Relaxed structures: LaYH6O6

One point defect at a time was put into LaYH6O6: H vacancy (site 2 of 2); O interstitial; Li interstitial. The perfect cell has 28 atoms. Its lattice was held, and the atoms relaxed.

LaYH6O6 (P-6), relaxed in r2SCAN (VASP):
{"group": "P-6", "cell": {"a": 6.414, "c": 3.674}, "sites": [["H", "3j", 0.1931, 0.4048, 0], ["H", "3k", 0.0442, 0.5189, 0.5], ["La", "1b", 0, 0, 0.5], ["O", "3j", 0.0234, 0.2869, 0], ["O", "3k", 0.4266, 0.3551, 0.5], ["Y", "1e", "2/3", "1/3", 0]]}

A neutral H vacancy (site 2 of 2) in LaYH6O6 (P-6), 28-atom cell, spin-polarized, relaxed in r2SCAN (VASP):
27
Lattice="6.4136 0 0 -3.2068 5.5543 0 0 0 7.3486" pbc="T T T"
O 4.13 0.511 0.912
O 1.611 1.742 0.924
O 3.903 3.317 0.938
La -0.006 3.722 0.913
H 1.393 0.802 0.965
H 5.062 0.759 0.976
H 3.169 3.943 0.964
H -0.064 1.439 2.756
Y 3.256 1.819 2.756
O -0.751 2.118 2.756
O 1.719 3.717 2.756
H -1.929 4.886 2.756
O -1.007 5.178 2.756
H 1.393 0.802 4.547
H 5.062 0.759 4.535
H 3.169 3.943 4.547
O 4.13 0.511 4.599
O 1.611 1.742 4.588
O 3.903 3.317 4.574
La -0.006 3.722 4.598
H -0.081 1.47 6.43
Y 3.219 1.866 6.43
O -0.778 2.139 6.43
O 1.766 3.831 6.43
H 1.989 4.771 6.43
H -1.921 4.931 6.43
O -0.991 5.192 6.43

A neutral H vacancy (site 2 of 2) in LaYH6O6 (P-6), 28-atom cell, spin-polarized, relaxed in PBEsol (Quantum ESPRESSO):
27
Lattice="6.3844 0 0 -3.1922 5.529 0 0 0 7.2647" pbc="T T T"
O 4.109 0.517 0.902
O 1.594 1.721 0.889
O 3.886 3.308 0.939
La 0.012 3.706 0.917
H 1.427 0.752 0.967
H 3.115 3.923 0.977
H 5.038 0.803 1.063
H 0.002 1.446 2.724
Y 3.204 1.835 2.724
O -0.751 2.081 2.724
O 1.696 3.665 2.724
H -1.949 4.797 2.724
O -1.034 5.165 2.724
H 5.038 0.803 4.386
O 4.109 0.517 4.546
H 1.427 0.752 4.481
O 3.886 3.308 4.509
La 0.012 3.706 4.532
H 3.115 3.923 4.471
O 1.594 1.721 4.56
H -0.062 1.485 6.357
Y 3.221 1.867 6.357
O -0.78 2.159 6.357
O 1.766 3.815 6.357
H 1.954 4.782 6.357
H -1.907 4.882 6.357
O -0.966 5.173 6.357

A neutral O interstitial in LaYH6O6 (P-6), 28-atom cell, relaxed in r2SCAN (VASP):
29
Lattice="6.4136 0 0 -3.2068 5.5543 0 0 0 7.3486" pbc="T T T"
H 5.726 0.984 0.226
O 3.884 3.279 0.936
H 3.296 4.049 0.901
O 5.551 0.271 0.966
O 4.084 0.461 1.042
O 1.642 1.728 1.007
La -0.042 3.651 1.005
H 1.376 0.803 1.07
H -0.509 1.384 2.503
H 2.025 4.702 2.659
H -2.017 4.963 2.735
Y 3.15 1.934 2.844
O -1.087 5.211 2.825
O -0.895 2.174 2.913
O 1.692 3.821 2.876
H 1.295 0.813 4.436
O 3.992 0.567 4.635
H 4.927 0.801 4.575
La -0.081 3.779 4.649
O 3.825 3.344 4.714
O 1.446 1.708 4.771
H 3.098 3.978 4.765
H 0.009 1.598 6.016
O 1.662 3.779 6.445
Y 3.12 1.842 6.477
O -0.745 1.973 6.518
H -1.939 4.971 6.49
O -0.994 5.148 6.568
H 2.019 4.633 6.727

A neutral O interstitial in LaYH6O6 (P-6), 28-atom cell, relaxed in PBEsol (Quantum ESPRESSO):
29
Lattice="6.3844 0 0 -3.1922 5.529 0 0 0 7.2647" pbc="T T T"
H 5.726 1.077 0.049
O 3.88 3.281 0.932
H 3.276 4.069 0.883
O 5.535 0.241 1.002
O 4.072 0.467 1.043
O 1.647 1.743 1.006
La -0.023 3.654 1.021
H 1.336 0.814 1.102
H -0.589 1.351 2.349
H 2.061 4.662 2.507
H -2.051 4.938 2.684
Y 3.158 1.945 2.803
O -1.122 5.224 2.843
O -0.887 2.15 2.877
O 1.704 3.815 2.881
H 1.295 0.817 4.336
H 4.884 0.815 4.477
O 3.933 0.578 4.581
La -0.08 3.782 4.595
O 3.822 3.302 4.702
O 1.355 1.677 4.825
H 3.068 3.937 4.761
H 0.115 1.589 5.889
Y 3.093 1.819 6.424
O 1.655 3.774 6.376
H -1.93 4.899 6.418
O -0.689 1.856 6.474
O -0.971 5.096 6.516
H 2.014 4.621 6.745

A neutral Li interstitial in LaYH6O6 (P-6), 28-atom cell, spin-polarized, relaxed in r2SCAN (VASP):
29
Lattice="6.4136 0 0 -3.2068 5.5543 0 0 0 7.3486" pbc="T T T"
O 4.204 0.497 0.855
O 1.624 1.746 1.017
O 3.915 3.253 0.986
La 0.013 3.684 1.009
H 3.297 3.995 1.022
H 1.31 0.833 1.051
H 4.96 0.917 1.302
O -0.867 2.086 2.778
O 1.717 3.791 2.834
O -0.92 5.206 2.797
Y 3.141 1.884 2.884
H -1.899 5.232 2.921
H -0.337 1.29 3.027
H 2.228 4.619 2.988
H 3.572 4.254 4.387
H 5.031 0.581 4.505
H 1.085 0.898 4.554
La -0.07 3.741 4.637
O 1.547 1.746 4.742
O 3.859 3.355 4.707
O 4.108 0.533 4.83
H 2.435 3.942 5.668
H 0.203 1.699 6.19
O -0.639 2.063 6.519
O 1.851 3.876 6.452
H -1.893 4.911 6.482
Li 5.217 0.176 6.627
Y 3.118 1.855 6.56
O -0.959 5.149 6.564

A neutral Li interstitial in LaYH6O6 (P-6), 28-atom cell, spin-polarized, relaxed in PBEsol (Quantum ESPRESSO):
29
Lattice="6.3844 0 0 -3.1922 5.529 0 0 0 7.2647" pbc="T T T"
O 4.181 0.498 0.866
H 1.335 0.791 1.044
O 1.615 1.735 1.02
O 3.901 3.231 0.982
La 0.018 3.658 0.993
H 3.259 3.977 1.014
H 4.938 0.949 1.333
O -0.871 2.071 2.75
O 1.709 3.77 2.809
O -0.926 5.183 2.764
Y 3.12 1.874 2.857
H 2.218 4.626 2.943
H -1.929 5.199 2.871
H -0.312 1.27 2.998
H 3.544 4.274 4.302
H 5.01 0.627 4.444
H 1.09 0.857 4.485
La -0.066 3.738 4.589
O 1.519 1.734 4.708
O 3.824 3.373 4.675
O 4.065 0.548 4.759
H 2.477 3.879 5.597
H 0.224 1.709 6.056
O -0.635 2.058 6.43
O 1.839 3.854 6.379
H -1.889 4.84 6.387
Y 3.101 1.837 6.503
O -0.953 5.125 6.503
Li 5.213 0.17 6.571
